Monoclinic Mg2Co11In7 from first principles

The starting structure is that of Cu11In9 (P2/m), with Cu replaced by Co, and the In on one of its sites replaced by Mg.

Method
VASP relaxed the atoms and the lattice in PBE, with PBE PAW potentials (Mg, Co, In_d), a 520 eV cutoff, Gaussian smearing of 0.1 eV and 4×6×3 k-points along the computed cell's own vectors. The spins are collinear and spin–orbit coupling is left out, so no moment has an orbital part. An atom's moment is the part within a sphere round it, so the atoms' moments needn't add up to the cell's. In a test, such moments on V to Ni lay typically 0.2 to 0.4 μB from measured ordered moments.

Computing times, on virtual CPUs of a shared Intel Xeon server
Method | k-points | Work | Runs | Total CPU time
PBE (VASP) | 4×6×3 | 1 cell of 20 atoms, relaxed | 5 | 16 h
A total includes any relaxation, mostly from another method's geometry, and further runs for band edges, spin states, other properties or references, whose cells and meshes can differ.

The PBE formation energy is against the pure elements, each relaxed by the same method, and has no fitted corrections. In a test on known compounds, such values lay typically 0.05 eV per atom from measured enthalpies, and over 0.18 in one case of ten.

Results
Net spin moment of the 20-atom cell: PBE gives 13.23 μB
Formation energy: PBE gives 0.128 eV/atom
Volume: PBE gives 15.75 Å³ per atom

In PBE the state given has parallel spins, and no gap or one of under 0.1 eV. Its spins started with sizes of 2.5 μB on Co. The crystal was first relaxed from a start with parallel spins, and two other patterns of signs were then tried at that geometry. Both ended with much the same moments as the first. An order that wasn't tried may lie lower. The relaxation kept the symmetry of the atoms and their starting spins. Any distortions of under 0.02 Å were then averaged out.

As the formation energy is positive, the crystal is unstable against its elements in this method.

Structure
The crystal is monoclinic, P2/m (No. 10), with a = 7.177 Å, b = 4.322 Å, c = 10.159 Å, β = 91.9°. These and the sites are of the conventional cell, and the computed one has 20 atoms.

Element | Site | Position | Spin moment in PBE (μB)
Mg | 2m | 0.2879, 0, 0.1506 | −0.02
Co | 1a | 0, 0, 0 | 1.10
Co | 1h | 1/2, 1/2, 1/2 | 0.79
Co | 2m | 0.0613, 0, 0.7524 | 1.12
Co | 2n | 0.5331, 1/2, 0.2315 | 1.31
Co | 2m | 0.6344, 0, 0.0976 | 1.44
Co | 2n | 0.1759, 1/2, 0.6296 | 1.33
Co | 1e | 1/2, 1/2, 0 | 1.74
In | 2n | 0.1973, 1/2, 0.3419 | −0.04
In | 2m | 0.6000, 0, 0.3711 | −0.05
In | 2n | 0.8593, 1/2, 0.1032 | −0.05
In | 1c | 0, 0, 1/2 | −0.04